Hexagonal CaY2Cu6 from first principles

The starting structure is a calculated one from the Alexandria database (agm005599911).

The geometry is from r2SCAN (our DFT code, 500 eV cutoff) under symmetry constraints. Single-point runs followed with the hybrid HSE06 (our DFT code). Values from PBEsol (our DFT code) and the machine-learned potential PET-MAD-S 1.6 follow a separate relaxation.

Computing times, on virtual CPUs of a shared AMD EPYC server
Method | k-points | One run
r2SCAN (our DFT code) | 5×5×9 | 56 s on 1 CPU
r2SCAN (VASP) | 5×5×9 | not given
PBEsol (our DFT code) | 5×5×9 | 32 s on 1 CPU
r2SCAN+SOC (our DFT code) | 5×5×9 | 68 s on 2 CPUs
HSE06 (our DFT code) | 5×5×9 | 65 s on 8 CPUs
HISS (our DFT code) | 5×5×9 | 80 s on 8 CPUs
PET-MAD-S 1.6 | n/a | under 1 s on 1 CPU
One run is the wall time to compute the 9-atom cell from scratch, at fixed geometry with those k-points, plus any analysis of its bands, orbitals and charges, which differs between methods.

HSE06 tends to make a metal's bands too wide and its moments too large, so a GGA is often nearer to measurement. The density of states is a broadened average over interpolated bands, and can be 20% or more from the value at the Fermi level itself.

The crystal is hexagonal, P6/mmm (No. 191), with a = 7.271 Å, c = 3.632 Å. Its sites are Ca 1a (0, 0, 0); Cu 6k (0, 0.3348, 1/2); Y 2c (1/3, 2/3, 0).

Property | r2SCAN | HSE06 | PBEsol | PET-MAD-S 1.6
Formation energy (eV/atom) | −0.179 | n/a | −0.161 | −0.176
Volume per atom (Å³) | 18.48 | n/a | 17.92 | 18.51
Bulk modulus (GPa) | n/a | n/a | 79 | 76
Density of states at E_F (states/eV per atom) | 0.52 | 0.43 | 0.53 | n/a
Shear modulus (GPa) | n/a | n/a | 24 | 25
Debye temperature from elasticity (K) | n/a | n/a | 251 | 261
Highest phonon at Γ (cm⁻¹) | n/a | n/a | 230 | 222

It has no band gap in r2SCAN. It has none in HSE06 or HISS either.

At 0 K, PBEsol finds no imaginary vibration at the zone centre.